SrPbH4 (P-6m2)

The starting structure is that of SrH2 (P6_3/mmc), with half of the Sr replaced by Pb in one ordered arrangement.

LDA: plane-wave DFT (VASP), gave the structure
PET-OMat-S: machine-learned potential, relaxed for itself

Computing times, on virtual CPUs of a shared server
Method | k-points | One run
LDA (VASP) | 12×12×8 | 82 s on 1 CPU
LAK (VASP) | 12×12×8 | 6.7 min on 1 CPU
PET-OMat-S | n/a | under 1 s on 1 CPU
One run is the wall time to compute the 6-atom cell from scratch, at fixed geometry with those k-points, plus any analysis of its bands, orbitals and charges, which differs between methods.

A machine-learned potential finds that this structure, once disturbed, distorts and gains at least 66 meV per atom. The density of states is a broadened average over interpolated bands, and can be 20% or more from the value at the Fermi level itself. The orbitals' densities at the program's own Fermi level add up to more than the LDA density of states. Two such values in three are over 10% too low, and some by half.

data_SrPbH4
_symmetry_space_group_name_H-M 'P-6m2'
_symmetry_Int_Tables_number 187
_cell_length_a 3.984
_cell_length_b 3.984
_cell_length_c 5.248
_cell_angle_alpha 90
_cell_angle_beta 90
_cell_angle_gamma 120
loop_
_atom_site_label
_atom_site_fract_x
_atom_site_fract_y
_atom_site_fract_z
H1 0.6667 0.3333 0
H2 0.3333 0.6667 0.5
H3 0 0 0.2532
Sr1 0.6667 0.3333 0.5
Pb1 0.3333 0.6667 0

At 0 K, PET-OMat-S finds it unstable, with imaginary vibration at the zone centre (down to 222i cm⁻¹).

Method | Formation energy (eV/atom) | Volume per atom (Å³) | Density of states at E_F (states/eV per atom)
LDA | −0.170 | 12.02 | 0.05
PET-OMat-S | −0.022 | 13.25 | n/a

It has no band gap in LDA, and the states at the Fermi level are mainly Pb p and H s.